Relaxed structures: BaMnAsBi

In BaMnAsBi, every Ba atom was replaced by Ca, Sr or La. Each began in the structure of BaMnAsBi, and the atoms and the lattice relaxed within its symmetry.

BaMnAsBi (I4/mmm), spin-polarized, relaxed in PBE (VASP):
{"group": "I4/mmm", "cell": {"a": 4.443, "c": 23.61}, "sites": [["As", "4e", 0, 0, 0.3063], ["Ba", "4e", 0, 0, 0.1238], ["Bi", "4c", 0, 0.5, 0], ["Mn", "4d", 0, 0.5, 0.25]]}

CaMnAsBi (I-4m2), held on the lattice of BaMnAsBi, spin-polarized, relaxed in PBE (VASP):
{"group": "I-4m2", "cell": {"a": 4.443, "c": 23.598}, "sites": [["As", "4e", 0, 0, 0.3103], ["Bi", "4f", 0, 0.5, 0.0007], ["Ca", "4e", 0, 0, 0.1225], ["Mn", "2c", 0, 0.5, 0.25], ["Mn", "2d", 0, 0.5, 0.75]]}
